Relaxed structures: CsAgRuCl6

In CsAgRuCl6, a fraction x of the Cl atoms was replaced by Br. Every composition used one cell of 9 atoms with 6 of these sites, and the atoms and the lattice relaxed.

CsAgRuCl6 (P312), spin-polarized, relaxed in PBEsol (VASP):
{"group": "P312", "cell": {"a": 6.568, "c": 7.503}, "sites": [["Ag", "1d", "1/3", "2/3", 0.5], ["Cl", "6l", 0.3824, 0.0381, 0.6761], ["Cs", "1a", 0, 0, 0], ["Ru", "1f", "2/3", "1/3", 0.5]]}
